Relaxed structures: In4AlP5

In In4AlP5, one P atom in 15 (site 1 of 5) was replaced by Ge or As. All runs used one cell of 30 atoms, in which the atoms and the lattice relaxed.

In4AlP5 (Cm), relaxed in PBE (GPAW):
{"group": "Cm", "cell": {"a": 7.173, "b": 4.142, "c": 17.082, "beta": 98.05}, "sites": [["Al", "2a", 0.2002, 0, 0.6002], ["In", "2a", 0.0978, 0.5, 0.7933], ["In", "2a", 0.3023, 0.5, 0.4072], ["In", "2a", 0.4009, 0, 0.2024], ["In", "2a", 0.4992, 0.5, 0.9977], ["P", "2a", 0.0499, 0, 0.1495], ["P", "2a", 0.1482, 0.5, 0.9449], ["P", "2a", 0.2469, 0, 0.7405], ["P", "2a", 0.3535, 0.5, 0.5601], ["P", "2a", 0.4512, 0, 0.3541]]}

Ge substituting for P (site 1 of 5) in In4AlP5 (Cm), 1 in 15, spin-polarized, relaxed in PBE (GPAW):
30
Lattice="-0.0025 7.1846 0.0035 6.2209 -3.5944 0.0035 -2.0873 -1.2051 -17.0119" pbc="T T T"
In -0.012 2.389 -16.963
In 4.135 2.387 -16.96
In 2.067 -1.202 -16.912
P 4.147 -2.411 -16.035
P 2.06 1.204 -16.035
P -0.024 4.777 -16.039
In 4.15 -2.409 -13.475
In 2.063 1.206 -13.475
In -0.02 4.779 -13.477
P -0.001 -0.011 -12.583
P 4.128 -0.012 -12.586
P 2.062 3.596 -12.58
Al -0.008 -0.007 -10.21
Al 4.136 -0.008 -10.213
Al 2.062 3.588 -10.206
P 2.066 -1.202 -9.53
P -0.015 2.391 -9.538
P 4.135 2.384 -9.535
In 2.075 -1.198 -6.941
In -0.023 2.394 -6.949
In 4.134 2.375 -6.946
P 4.136 -2.422 -6.049
P 2.045 1.2 -6.049
P -0.002 4.79 -6.048
In 4.151 -2.415 -3.476
In 2.059 1.209 -3.476
In 0.018 4.801 -3.476
P -0.001 -0.003 -2.543
Ge 4.14 -0.005 -2.501
P 2.069 3.592 -2.539

As substituting for P (site 1 of 5) in In4AlP5 (Cm), 1 in 15, relaxed in PBE (GPAW):
30
Lattice="-0.0006 7.1917 0.0003 6.2279 -3.5964 0.0003 -2.0771 -1.1992 -16.9574" pbc="T T T"
In 2.074 -1.2 -16.851
In -0.002 2.396 -16.914
In 4.15 2.396 -16.913
P 4.16 -2.405 -16.005
P 2.073 1.209 -16.005
P -0.012 4.788 -16.005
In 4.158 -2.402 -13.439
In 2.075 1.206 -13.439
In -0.007 4.791 -13.44
P 0.004 -0.003 -12.552
P 4.147 -0.003 -12.554
P 2.075 3.601 -12.551
Al 0.001 -0.001 -10.178
Al 4.15 -0.001 -10.182
Al 2.075 3.597 -10.178
P 2.078 -1.198 -9.501
P -0.002 2.398 -9.504
P 4.151 2.395 -9.504
In 2.077 -1.198 -6.915
In -0.004 2.398 -6.918
In 4.15 2.394 -6.917
P 4.15 -2.405 -6.024
P 2.069 1.201 -6.024
P 0.003 4.796 -6.024
In 4.153 -2.453 -3.458
In 2.029 1.226 -3.458
In 0.047 4.822 -3.458
P 0 0 -2.531
As 4.152 0 -2.532
P 2.076 3.596 -2.53
